Crystal record: KHg4As3 (P4/mmm)

KHg4As3 was built from CsHg4As3 (P4/mmm; itself made from CsCd4As3 by substitution) by replacing Cs by K.

How was it computed?
PBE: plane-wave DFT (VASP), gave the structure
PET-OMat-S: machine-learned potential, relaxed for itself

Computing times, on virtual CPUs of a shared server
Method | k-points | One run
PBE (VASP) | 8×8×4 | 3.7 min on 1 CPU
PET-OMat-S | n/a | under 1 s on 1 CPU
One run is the wall time to compute the 8-atom cell from scratch, at fixed geometry with those k-points, plus any analysis of its bands, orbitals and charges, which differs between methods.

The cell's proportions changed by 39% as it relaxed. The density of states is a broadened average over interpolated bands, and can be 20% or more from the value at the Fermi level itself.

Where are the atoms?
data_KHg4As3
_symmetry_space_group_name_H-M 'P4/mmm'
_symmetry_Int_Tables_number 123
_cell_length_a 5.263
_cell_length_b 5.263
_cell_length_c 7.812
_cell_angle_alpha 90
_cell_angle_beta 90
_cell_angle_gamma 90
loop_
_atom_site_label
_atom_site_fract_x
_atom_site_fract_y
_atom_site_fract_z
As1 0.5 0.5 0.3397
As2 0 0 0
K1 0 0 0.5
Hg1 0 0.5 0.1931

What is known of its stability?
At 0 K, PET-OMat-S finds no imaginary vibration in a supercell of 64 atoms.

What does the calculation predict?
Property | PBE | PET-OMat-S
Formation energy (eV/atom) | −0.013 | −0.006
Volume per atom (Å³) | 27.05 | 27.25
Bulk modulus (GPa) | n/a | 34
Density of states at E_F (states/eV per atom) | 0.36 | n/a

It has no band gap in PBE, and the states at the Fermi level are mainly As p and Hg s. Local-orbital PBEsol in the program SIESTA disagrees on the volume per atom, giving 23.74 Å³.